Cd3Be3S2Se4 (P3m1)

Cd3Be3S2Se4 was derived from Cd3Zn3S2Se4 (P3m1; itself made from CdSe by substitution) by replacing Zn by Be.

r2SCAN: meta-GGA DFT (our DFT code), gave the structure
HSE06: hybrid DFT (our DFT code), relaxed for itself
PBEsol: plane-wave DFT (our DFT code), relaxed for itself

Computing times, on virtual CPUs of a shared AMD EPYC server
Method | k-points | One run
r2SCAN (our DFT code) | 7×7×1 | 33 s on 1 CPU
PBEsol (our DFT code) | 7×7×1 | 18 s on 1 CPU
r2SCAN+D3(BJ)-ATM (our DFT code) | 7×7×1 | 21 s on 1 CPU
B3LYP (VASP) | 4×4×1 | not given
HSE06 (our DFT code) | 4×4×1 | 84 s on 1 CPU
One run is the wall time to compute the 12-atom cell from scratch, at fixed geometry with those k-points, plus any analysis of its bands, orbitals and charges, which differs between methods. Semilocal runs correct the energies, forces and stresses of B3LYP (VASP) and HSE06 (our DFT code) for a coarse k-mesh, and a single run's time leaves them out.

The formation energy's elemental references include the S8 molecule. The HSE06 k-mesh is coarse, which can put its gap about 0.05 eV off.

Property | r2SCAN | HSE06 | PBEsol
Band gap (eV) | 1.59 | 2.07 | 1.06
Formation energy (eV/atom) | −0.764 | −0.742 | −0.612
Volume per atom (Å³) | 21.65 | 21.61 | 21.11
Bulk modulus (GPa) | n/a | n/a | 63
Harmonic-mean electron mass (m_e) | 0.213 | 0.215 | 0.168
Harmonic-mean hole mass (m_e) | 0.49 | 0.48 | 0.45

In r2SCAN the gap is direct; the valence edge is mainly Se p.

At 0 K, r2SCAN finds no imaginary vibration at the zone centre, though r2SCAN+D3(BJ)-ATM in our DFT code finds a vibration that is very soft or unstable.

The crystal is trigonal (P3m1). Its primitive cell in POSCAR format:
Cd3Be3S2Se4
1.0
3.3655 0 -1.9431
-3.3655 0 -1.9431
0 19.8621 0
S Be Se Cd
2 3 4 3
Direct
0.3333 0.6667 0.4536
0.3333 0.6667 0.7838
0.3333 0.6667 0.3487
0.6667 0.3333 0.4846
0.3333 0.6667 0.006
0.6667 0.3333 0.3121
0.3333 0.6667 0.1169
0.6667 0.3333 0.5951
0.6667 0.3333 0.9714
0.6667 0.3333 0.181
0.3333 0.6667 0.6589
0.6667 0.3333 0.8397